Relaxed structures: SnGe3

In SnGe3, one Ge atom in 21 (next to 1 Ge and 3 Sn) was replaced by B or As. All runs used one cell of 28 atoms, in which the atoms and the lattice relaxed.

B substituting for Ge (next to 1 Ge and 3 Sn) in SnGe3 (R3m), 1 in 21, relaxed in PBEsol (GPAW):
{"group": "R3", "cell": {"a": 10.901, "c": 20.258}, "sites": [["B", "3a", 0, 0, 0.191], ["Ge", "3a", 0, 0, 0.0874], ["Ge", "3a", 0, 0, 0.7009], ["Ge", "9b", 0.0454, 0.2348, 0.3643], ["Ge", "9b", 0.0473, 0.2396, 0.7365], ["Ge", "9b", 0.0514, 0.2446, 0.8574], ["Ge", "9b", 0.1416, 0.7124, 0.0721], ["Ge", "9b", 0.1432, 0.7209, 0.193], ["Ge", "9b", 0.1471, 0.7121, 0.7034], ["Sn", "3a", 0, 0, 0.5718], ["Sn", "9b", 0.0403, 0.2092, 0.2334], ["Sn", "9b", 0.1464, 0.7172, 0.573]]}

As substituting for Ge (next to 1 Ge and 3 Sn) in SnGe3 (R3m), 1 in 21, relaxed in PBEsol (GPAW):
{"group": "R3", "cell": {"a": 11.058, "c": 20.601}, "sites": [["As", "3a", 0, 0, 0.1917], ["Ge", "3a", 0, 0, 0.0696], ["Ge", "3a", 0, 0, 0.7005], ["Ge", "9b", 0.0467, 0.2374, 0.7374], ["Ge", "9b", 0.0472, 0.2367, 0.3684], ["Ge", "9b", 0.05, 0.2379, 0.8572], ["Ge", "9b", 0.1417, 0.7132, 0.1912], ["Ge", "9b", 0.1421, 0.7152, 0.7012], ["Ge", "9b", 0.1425, 0.7143, 0.0715], ["Sn", "3a", 0, 0, 0.572], ["Sn", "9b", 0.0479, 0.242, 0.2395], ["Sn", "9b", 0.1449, 0.7166, 0.5724]]}
